Computed properties of Ba2Mg4PbSn3 (P-4m2)

This crystal was modelled from Ba2Mg4GaSn3 (P-4m2) by replacing Ga by Pb.

Method
We optimised the atoms and lattice with plane-wave r2SCAN in VASP, keeping the symmetry. For comparison we relaxed it with PBEsol (VASP), the machine-learned potential PET-OMat-S and MS2 (VASP).

Computing times, on virtual CPUs of a shared Intel Xeon server
Method | k-points | One run
r2SCAN (VASP) | 7×7×3 | 5.1 min on 2 CPUs
PBEsol (VASP) | 7×7×3 | 3.7 min on 1 CPU
MGGAC (VASP) | 7×7×3 | 6.1 min on 1 CPU
MS2 (VASP) | 7×7×3 | 3.7 min on 2 CPUs
PET-OMat-S | n/a | under 1 s on 1 CPU
One run is the wall time to compute the 10-atom cell from scratch, at fixed geometry with those k-points, plus any analysis of its bands, orbitals and charges, which differs between methods.

The density of states is a broadened average over interpolated bands, and can be 20% or more from the value at the Fermi level itself.

Properties
Property | Method and value
Formation energy (eV/atom) | r2SCAN gives −0.563, PBEsol gives −0.512, PET-OMat-S gives −0.472, MS2 gives −0.509
Volume per atom (Å³) | r2SCAN gives 29.54, PBEsol gives 28.75, PET-OMat-S gives 30.18, MS2 gives 29.24
Bulk modulus (GPa) | PET-OMat-S gives 35
Density of states at E_F (states/eV per atom) | r2SCAN gives 0.19, PBEsol gives 0.20, MS2 gives 0.20

It has no band gap in r2SCAN, and the states at the Fermi level are mainly Sn p and Pb p.

Stability
At 0 K, PET-OMat-S finds no imaginary vibration in a supercell of 40 atoms.

Structure
data_Ba2Mg4PbSn3
_symmetry_space_group_name_H-M 'P-4m2'
_symmetry_Int_Tables_number 115
_cell_length_a 4.925
_cell_length_b 4.925
_cell_length_c 12.178
_cell_angle_alpha 90
_cell_angle_beta 90
_cell_angle_gamma 90
loop_
_atom_site_label
_atom_site_fract_x
_atom_site_fract_y
_atom_site_fract_z
Mg1 0 0 0
Mg2 0.5 0.5 0
Mg3 0.5 0 0.3644
Pb1 0.5 0.5 0.5
Sn1 0 0 0.5
Sn2 0.5 0 0.1337
Ba1 0 0.5 0.2502